Crystal record: MgCo4O5 (I-4)

This crystal was modelled from MgZn4O5 (I-4; itself made from ZnO by substitution) by replacing Zn by Co.

Structure relaxed by PBEsol in the program VASP. Relaxed separately: the machine-learned potential MACE-MPA-0.

Computing times, on virtual CPUs of a shared server
Method | k-points | One run
PBEsol (VASP) | 8×8×8 | 2.9 min on 8 CPUs
MACE-MPA-0 | n/a | 1.2 s on 1 CPU
One run is the wall time to compute the 10-atom cell from scratch, at fixed geometry with those k-points, plus any analysis of its bands, orbitals and charges, which differs between methods.

PBEsol often misses the gap of magnetic compounds like this one. The spins were started parallel, and another order may lie lower.

The crystal is tetragonal (I-4). Its primitive cell in extended XYZ format, in Å:
10
Lattice="3.4944 -3.4944 -2.2394 -3.4944 3.4944 -2.2394 3.4944 3.4944 2.2394" pbc="T T T"
O 2.182 4.346 1.174
O 1.312 -0.852 -1.066
O 0.852 1.312 -3.413
O 0 3.494 -1.12
O 2.643 2.182 -1.174
Mg 0 0 -2.239
Co 1.237 2.924 -2.462
Co 0.571 4.732 0.222
Co 2.924 -1.237 -2.017
Co 2.257 0.571 -0.222

Mg has 4 O at 1.96 Å; Co has 4 O at 1.90 to 2.05 Å.

Property | PBEsol | MACE-MPA-0
Formation energy (eV/atom) | −1.086 | n/a
Spin moment per atom (μB) | 1.20 | n/a
Volume per atom (Å³) | 10.94 | 12.22
Bulk modulus (GPa) | n/a | 160

It has no band gap in PBEsol. The force field rigid-ion Morse disagrees on the bulk modulus, giving 119 GPa.

At 0 K, MACE-MPA-0 finds no imaginary vibration in a supercell of 80 atoms.